Relaxed structures: Li6CuAl

In Li6CuAl, every Al atom was replaced by Zn or Ga. Each began in the structure of Li6CuAl, and the atoms and the lattice relaxed within its symmetry.

Li6CuAl (P-6m2), relaxed in optB88-vdW (VASP):
{"group": "P-6m2", "cell": {"a": 5.704, "c": 4.673}, "sites": [["Al", "1e", "2/3", "1/3", 0], ["Cu", "1d", "1/3", "2/3", 0.5], ["Li", "3j", 0.1733, 0.3467, 0], ["Li", "3k", 0.3446, 0.1723, 0.5]]}

Li6CuAl (P-6m2), relaxed in LDA (SIESTA):
{"group": "P-6m2", "cell": {"a": 5.532, "c": 4.557}, "sites": [["Al", "1e", "2/3", "1/3", 0], ["Cu", "1d", "1/3", "2/3", 0.5], ["Li", "3j", 0.1741, 0.3483, 0], ["Li", "3k", 0.341, 0.1705, 0.5]]}

Li6CuZn (P-6m2), relaxed in r2SCAN (GPAW) (doubtful):
{"group": "P-6m2", "cell": {"a": 5.693, "c": 4.604}, "sites": [["Cu", "1d", "1/3", "2/3", 0.5], ["Li", "3j", 0.1747, 0.3493, 0], ["Li", "3k", 0.3438, 0.1719, 0.5], ["Zn", "1e", "2/3", "1/3", 0]]}

Li6CuZn (P-6m2), relaxed in PBEsol (Quantum ESPRESSO):
{"group": "P-6m2", "cell": {"a": 5.602, "c": 4.538}, "sites": [["Cu", "1d", "1/3", "2/3", 0.5], ["Li", "3j", 0.1744, 0.3489, 0], ["Li", "3k", 0.3428, 0.1714, 0.5], ["Zn", "1e", "2/3", "1/3", 0]]}

Li6CuZn (P-6m2), relaxed in LDA (SIESTA):
{"group": "P-6m2", "cell": {"a": 5.442, "c": 4.458}, "sites": [["Cu", "1d", "1/3", "2/3", 0.5], ["Li", "3j", 0.1742, 0.3484, 0], ["Li", "3k", 0.343, 0.1715, 0.5], ["Zn", "1e", "2/3", "1/3", 0]]}

Li6CuGa (P-6m2), relaxed in PBEsol (Quantum ESPRESSO):
{"group": "P-6m2", "cell": {"a": 5.57, "c": 4.573}, "sites": [["Cu", "1d", "1/3", "2/3", 0.5], ["Ga", "1e", "2/3", "1/3", 0], ["Li", "3j", 0.1738, 0.3475, 0], ["Li", "3k", 0.3474, 0.1737, 0.5]]}

Li6CuGa (P-6m2), relaxed in optB88-vdW (VASP):
{"group": "P-6m2", "cell": {"a": 5.645, "c": 4.614}, "sites": [["Cu", "1d", "1/3", "2/3", 0.5], ["Ga", "1e", "2/3", "1/3", 0], ["Li", "3j", 0.1733, 0.3466, 0], ["Li", "3k", 0.348, 0.174, 0.5]]}

Li6CuGa (P-6m2), relaxed in LDA (SIESTA):
{"group": "P-6m2", "cell": {"a": 5.464, "c": 4.496}, "sites": [["Cu", "1d", "1/3", "2/3", 0.5], ["Ga", "1e", "2/3", "1/3", 0], ["Li", "3j", 0.174, 0.3479, 0], ["Li", "3k", 0.3457, 0.1728, 0.5]]}
